Relaxed structures: Sr2TiSnO6

In Sr2TiSnO6, every Ti atom was replaced by Zr or Hf. Each began in the structure of Sr2TiSnO6, and the atoms and the lattice relaxed within its symmetry.

Sr2ZrSnO6 (Fm-3m), unstable to distortion according to a learned potential, relaxed in PBE (VASP):
{"group": "Fm-3m", "cell": {"a": 8.281}, "sites": [["O", "24e", 0, 0, 0.2491], ["Sn", "4a", 0, 0, 0], ["Sr", "8c", 0.25, 0.25, 0.25], ["Zr", "4b", 0, 0, 0.5]]}

Sr2HfSnO6 (Fm-3m), held on the lattice of Sr2TiSnO6, relaxed in PBE (VASP):
{"group": "Fm-3m", "cell": {"a": 8.054}, "sites": [["Hf", "4b", 0, 0, 0.5], ["O", "24e", 0, 0, 0.2497], ["Sn", "4a", 0, 0, 0], ["Sr", "8c", 0.25, 0.25, 0.25]]}
